Relaxed structures: Mo3Sn

In Mo3Sn, every Mo atom was replaced by Cr or W. Each began in the structure of Mo3Sn, and the atoms and the lattice relaxed within its symmetry.

Mo3Sn (Pm-3n), relaxed in SOGGA (VASP):
{"group": "Pm-3n", "cell": {"a": 5.052}, "sites": [["Mo", "6c", 0, 0.5, 0.25], ["Sn", "2a", 0, 0, 0]]}

Mo3Sn (Pm-3n), relaxed in LDA (GPAW):
{"group": "Pm-3n", "cell": {"a": 5.022}, "sites": [["Mo", "6c", 0, 0.5, 0.25], ["Sn", "2a", 0, 0, 0]]}

Mo3Sn (Pm-3n), relaxed in r2SCAN+rVV10 (VASP):
{"group": "Pm-3n", "cell": {"a": 5.088}, "sites": [["Mo", "6c", 0, 0.5, 0.25], ["Sn", "2a", 0, 0, 0]]}

Mo3Sn (Pm-3n), relaxed in HSE06 (VASP):
{"group": "Pm-3n", "cell": {"a": 5.072}, "sites": [["Mo", "6c", 0, 0.5, 0.25], ["Sn", "2a", 0, 0, 0]]}

Cr3Sn (Pm-3n), relaxed in SOGGA (VASP):
{"group": "Pm-3n", "cell": {"a": 4.722}, "sites": [["Cr", "6c", 0, 0.5, 0.25], ["Sn", "2a", 0, 0, 0]]}

Cr3Sn (Pm-3n), held on the lattice of Mo3Sn, spin-polarized, relaxed in r2SCAN (VASP):
{"group": "Pm-3n", "cell": {"a": 5.098}, "sites": [["Cr", "6c", 0, 0.5, 0.25], ["Sn", "2a", 0, 0, 0]]}

Cr3Sn (Pm-3n), held on the lattice of Mo3Sn, spin-polarized, relaxed in PBEsol (VASP):
{"group": "Pm-3n", "cell": {"a": 5.065}, "sites": [["Cr", "6c", 0, 0.5, 0.25], ["Sn", "2a", 0, 0, 0]]}

Cr3Sn (Pm-3n), held on the lattice of Mo3Sn, spin-polarized, relaxed in LDA (GPAW):
{"group": "Pm-3n", "cell": {"a": 5.022}, "sites": [["Cr", "6c", 0, 0.5, 0.25], ["Sn", "2a", 0, 0, 0]]}

Cr3Sn (Pm-3n), held on the lattice of Mo3Sn, spin-polarized, relaxed in r2SCAN+rVV10 (VASP):
{"group": "Pm-3n", "cell": {"a": 5.088}, "sites": [["Cr", "6c", 0, 0.5, 0.25], ["Sn", "2a", 0, 0, 0]]}
